Relaxed structures: Zr3N2

One point defect at a time was put into Zr3N2: Zr vacancy; N interstitial; B interstitial. The perfect cell has 30 atoms. Its lattice was held, and the atoms relaxed.

A neutral Zr vacancy in Zr3N2 (R-3c), 30-atom cell, relaxed in r2SCAN (VASP):
{"group": "C2", "cell": {"a": 9.784, "b": 5.649, "c": 15.716, "beta": 90.0}, "sites": [["N", "4c", 0.0009, 0.3354, 0.9115], ["N", "4c", 0.0013, 0.3532, 0.5913], ["N", "4c", 0.1658, 0.8329, 0.2548], ["N", "4c", 0.1661, 0.8369, 0.0782], ["N", "4c", 0.1722, 0.8358, 0.7556], ["N", "4c", 0.1829, 0.8014, 0.5785], ["Zr", "2a", 0, 0.6616, 0], ["Zr", "4c", 0.0023, 0.9975, 0.1667], ["Zr", "4c", 0.0105, 0.6799, 0.6685], ["Zr", "4c", 0.1589, 0.173, 0.3302], ["Zr", "4c", 0.1617, 0.4786, 0.4987], ["Zr", "4c", 0.1624, 0.1728, 0.9994], ["Zr", "4c", 0.1647, 0.5117, 0.1666], ["Zr", "4c", 0.1685, 0.1578, 0.6657], ["Zr", "4c", 0.1725, 0.4982, 0.8327]]}

A neutral Zr vacancy in Zr3N2 (R-3c), 30-atom cell, relaxed in PBEsol (Quantum ESPRESSO):
{"group": "C2", "cell": {"a": 9.694, "b": 5.597, "c": 15.587, "beta": 90.0}, "sites": [["N", "4c", 0.0008, 0.6687, 0.4112], ["N", "4c", 0.0011, 0.6821, 0.0913], ["N", "4c", 0.1659, 0.1663, 0.7552], ["N", "4c", 0.1662, 0.1699, 0.5782], ["N", "4c", 0.1713, 0.1688, 0.2556], ["N", "4c", 0.1793, 0.1401, 0.0786], ["Zr", "2b", 0, 0.9945, 0.5], ["Zr", "4c", 0.0025, 0.3307, 0.6669], ["Zr", "4c", 0.0096, 0.0128, 0.1673], ["Zr", "4c", 0.1604, 0.5063, 0.831], ["Zr", "4c", 0.1615, 0.8135, 0.9989], ["Zr", "4c", 0.1624, 0.5061, 0.4996], ["Zr", "4c", 0.165, 0.8451, 0.6669], ["Zr", "4c", 0.1683, 0.4905, 0.1647], ["Zr", "4c", 0.1724, 0.831, 0.3324]]}

A neutral N interstitial in Zr3N2 (R-3c), 30-atom cell, relaxed in r2SCAN (VASP):
{"group": "P-3", "cell": {"a": 5.649, "c": 15.716}, "sites": [["N", "1b", 0, 0, 0.5], ["N", "2c", 0, 0, 0.1588], ["N", "2c", 0, 0, 0.3312], ["N", "2d", "1/3", "2/3", 0.1708], ["N", "2d", "1/3", "2/3", 0.4937], ["N", "2d", "1/3", "2/3", 0.6719], ["N", "2d", "1/3", "2/3", 0.9948], ["Zr", "6g", 0.0013, 0.6756, 0.7525], ["Zr", "6g", 0.0083, 0.6667, 0.0829], ["Zr", "6g", 0.0114, 0.3342, 0.5836]]}

A neutral N interstitial in Zr3N2 (R-3c), 30-atom cell, relaxed in PBEsol (Quantum ESPRESSO):
{"group": "P-3", "cell": {"a": 5.597, "c": 15.587}, "sites": [["N", "1a", 0, 0, 0], ["N", "2c", 0, 0, 0.1686], ["N", "2c", 0, 0, 0.3411], ["N", "2d", "1/3", "2/3", 0.0069], ["N", "2d", "1/3", "2/3", 0.3289], ["N", "2d", "1/3", "2/3", 0.5054], ["N", "2d", "1/3", "2/3", 0.828], ["Zr", "6g", 0.0015, 0.3257, 0.7476], ["Zr", "6g", 0.0085, 0.3419, 0.4171], ["Zr", "6g", 0.0118, 0.6774, 0.9168]]}

A neutral B interstitial in Zr3N2 (R-3c), 30-atom cell, relaxed in r2SCAN (VASP):
{"group": "P-3", "cell": {"a": 5.649, "c": 15.716}, "sites": [["B", "1b", 0, 0, 0.5], ["N", "2c", 0, 0, 0.1574], ["N", "2c", 0, 0, 0.3298], ["N", "2d", "1/3", "2/3", 0.1703], ["N", "2d", "1/3", "2/3", 0.4949], ["N", "2d", "1/3", "2/3", 0.6757], ["N", "2d", "1/3", "2/3", 0.9946], ["Zr", "6g", 0.0026, 0.6768, 0.7528], ["Zr", "6g", 0.0077, 0.3402, 0.584], ["Zr", "6g", 0.0084, 0.667, 0.0826]]}

A neutral B interstitial in Zr3N2 (R-3c), 30-atom cell, relaxed in PBEsol (Quantum ESPRESSO):
{"group": "P-3", "cell": {"a": 5.597, "c": 15.587}, "sites": [["B", "1a", 0, 0, 0], ["N", "2c", 0, 0, 0.1693], ["N", "2c", 0, 0, 0.3423], ["N", "2d", "1/3", "2/3", 0.0053], ["N", "2d", "1/3", "2/3", 0.3293], ["N", "2d", "1/3", "2/3", 0.5055], ["N", "2d", "1/3", "2/3", 0.8243], ["Zr", "6g", 0.0023, 0.3254, 0.7474], ["Zr", "6g", 0.0081, 0.6669, 0.9159], ["Zr", "6g", 0.0086, 0.3417, 0.4174]]}
